CsAsO3 (Pmmn)

CsAsO3 was built from CsNO3 (Pmmn) by replacing N by As.

The geometry is from r2SCAN (our DFT code, 500 eV cutoff) under symmetry constraints. Single-point runs followed with G0W0@HSE06 (VASP). Values from PBEsol (our DFT code) follow a separate relaxation.

Computing times, on virtual CPUs of a shared AMD EPYC server
Method | k-points | One run
r2SCAN (our DFT code) | 5×4×5 | 61 s on 1 CPU
PBEsol (our DFT code) | 5×4×5 | 36 s on 1 CPU
r2SCAN (our DFT code, second run) | 5×4×5 | 31 s on 1 CPU
HSE06 (our DFT code) | 3×2×3 | 35 s on 1 CPU
G0W0@HSE06 (VASP) | 2×2×2 | not given
evGW0@r2SCAN (VASP) | 2×2×2 | not given
G0W0+BSE (VASP) | 5×4×5 | not given
One run is the wall time to compute the 10-atom cell from scratch, at fixed geometry with those k-points, plus any analysis of its bands, orbitals and charges, which differs between methods. The time of a method with +BSE in its name includes its semilocal bands and screening, but not the run whose gap it borrows.

A machine-learned potential finds that this structure, once disturbed, distorts and gains at least 213 meV per atom. The G0W0@HSE06 gap is rough, as its basis and k-mesh aren't fully converged.

The crystal is orthorhombic (Pmmn). Its primitive cell in JSON:
{"lattice_angstrom": [[0.0, 0.0, 5.5171], [-6.1377, 0.0, 0.0], [0.0, -5.832, 0.0]], "species": ["As", "As", "O", "O", "O", "O", "O", "O", "Cs", "Cs"], "fractional": [[0.0, 0.5, 0.4767], [0.5, 0.0, 0.5233], [0.0, 0.5, 0.196], [0.5, 0.0, 0.804], [0.0, 0.2708, 0.6203], [0.5, 0.2292, 0.3797], [0.0, 0.7292, 0.6203], [0.5, 0.7708, 0.3797], [0.0, 0.0, 0.0647], [0.5, 0.5, 0.9353]]}

Property | r2SCAN | G0W0@HSE06 | PBEsol
Band gap (eV) | 3.53 | 6.26 | 2.80
Formation energy (eV/atom) | −1.445 | n/a | −1.347
Volume per atom (Å³) | 19.75 | n/a | 19.24
Mean static permittivity | 8.2 | n/a | 11.0

In r2SCAN the gap is indirect; the valence edge is mainly O p; the conduction edge is mainly Cs s and O p. The self-consistent evGW0@r2SCAN in the program VASP gives a band gap of 6.20 eV. Excitons were added by the Bethe-Salpeter equation (G0W0+BSE, in VASP), on r2SCAN bands moved rigidly to the gap of G0W0@HSE06. In tests, such excitons' binding energies lay 10 to 90% above those of published calculations. The ions are held still. In a polar crystal their screening weakens the real binding, at times severalfold if it is well under 1 eV. The equation's k-mesh and limited bands can put its refractive index 5% off, or 10% near the absorption edge. Too narrow a borrowed gap puts the excitons too low by as much, and an index too high. In G0W0+BSE, the lowest direct exciton's binding energy is 2.26 eV, the lowest bright exciton's energy is 4.86 eV and the mean refractive index at 589 nm is 1.67. The binding energy counts from the smallest direct gap, and that exciton is dark or weak.

At 0 K, r2SCAN finds it unstable, with imaginary vibration at the zone centre (down to 97i cm⁻¹).